Computed properties of InNiCu2Sn8 (I4/mmm)

InNiCu2Sn8 was built from AuCuSn4 (P4/mmm) by replacing 50% of the Au by Ni in an ordered pattern, then replacing Ni by In, then replacing Au by Ni.

How was it computed?
We optimised the atoms and lattice with plane-wave r2SCAN, keeping the symmetry. For comparison we relaxed it with the hybrid HSE12s and PBEsol.

Computing times, on virtual CPUs of a shared AMD EPYC server
Method | k-points | One run
r2SCAN | 6×6×6 | 2.1 min on 1 CPU
PBEsol | 6×6×6 | 81 s on 1 CPU
r2SCAN+rVV10 | 6×6×6 | 1.8 min on 1 CPU
HSE12s | 6×6×6 | 2.3 min on 16 CPUs
One run is the wall time to compute the 12-atom cell from scratch, at fixed geometry with those k-points, plus any analysis of its bands, orbitals and charges, which differs between methods.

The properties listed below are for a state with no moment on Ni. HSE12s tends to make a metal's bands too wide and its moments too large, so a GGA is often nearer to measurement. HSE12s is a refit of the screened hybrid HSE06, with more exact exchange of half the range. The density of states is a broadened average over interpolated bands, and can be 20% or more from the value at the Fermi level itself.

What does the calculation predict?
Property | Method and value
Formation energy (eV/atom) | r2SCAN gives 0.098, PBEsol gives −0.001
Volume per atom (Å³) | r2SCAN gives 23.68, HSE12s gives 23.86, PBEsol gives 23.22
Density of states within 0.4 eV of E_F (states/eV per atom) | r2SCAN gives 0.45, HSE12s gives 0.41, PBEsol gives 0.47
Highest phonon at Γ (cm⁻¹) | r2SCAN gives 156, PBEsol gives 159

It has no band gap in r2SCAN. It has none in HSE12s either.

What is known of its stability?
At 0 K, r2SCAN finds no imaginary vibration at the zone centre. In r2SCAN it is unstable against its elements.

Where are the atoms?
The crystal is tetragonal (I4/mmm). Its primitive cell in POSCAR format:
InNiCu2Sn8
1.0
-4.7094 4.7094 0
-4.7094 -4.7094 0
4.7094 0 6.406
Cu Sn In Ni
2 8 1 1
Direct
0 0 0
0.5 0.5 0
0.3896 0.8896 0.2427
0.8532 0.3532 0.2427
0.6468 0.1468 0.7573
0.1104 0.6104 0.7573
0.8532 0.8896 0.2427
0.3896 0.3532 0.2427
0.1104 0.1468 0.7573
0.6468 0.6104 0.7573
0.25 0.75 0.5
0.75 0.25 0.5